Relaxed structures: Sn3N4

In Sn3N4, one N atom in 16 (site 1 of 2) was replaced by C, O or S. All runs used one cell of 28 atoms, in which the atoms and the lattice relaxed.

C substituting for N (site 1 of 2) in Sn3N4 (P63/m), 1 in 16, spin-polarized, relaxed in PBEsol (VASP):
{"group": "P-6", "cell": {"a": 8.898, "c": 6.855}, "sites": [["C", "1b", 0, 0, 0.5], ["N", "1a", 0, 0, 0], ["N", "2h", "1/3", "2/3", 0.2501], ["N", "3j", 0.0005, 0.3462, 0], ["N", "3k", 0.3681, 0.0141, 0.5], ["N", "6l", 0.3395, 0.3199, 0.2482], ["Sn", "3j", 0.2594, 0.1762, 0], ["Sn", "3k", 0.2678, 0.1787, 0.5], ["Sn", "6l", 0.0751, 0.4914, 0.2489]]}

O substituting for N (site 1 of 2) in Sn3N4 (P63/m), 1 in 16, relaxed in PBEsol (VASP):
{"group": "P-6", "cell": {"a": 8.839, "c": 6.917}, "sites": [["N", "1b", 0, 0, 0.5], ["N", "2h", "1/3", "2/3", 0.2501], ["N", "3j", 0.3526, 0.3442, 0], ["N", "3k", 0.3651, 0.348, 0.5], ["N", "6l", 0.3252, 0.0026, 0.2504], ["O", "1a", 0, 0, 0], ["Sn", "3j", 0.2666, 0.0819, 0], ["Sn", "3k", 0.2597, 0.0815, 0.5], ["Sn", "6l", 0.0756, 0.5881, 0.2505]]}

S substituting for N (site 1 of 2) in Sn3N4 (P63/m), 1 in 16, relaxed in PBEsol (VASP):
{"group": "P-6", "cell": {"a": 8.991, "c": 6.921}, "sites": [["N", "1a", 0, 0, 0], ["N", "2h", "1/3", "2/3", 0.2538], ["N", "3j", 0.0105, 0.3397, 0], ["N", "3k", 0.3841, 0.0219, 0.5], ["N", "6l", 0.3482, 0.3258, 0.2423], ["S", "1b", 0, 0, 0.5], ["Sn", "3j", 0.2543, 0.1753, 0], ["Sn", "3k", 0.3135, 0.2052, 0.5], ["Sn", "6l", 0.0784, 0.4889, 0.2442]]}
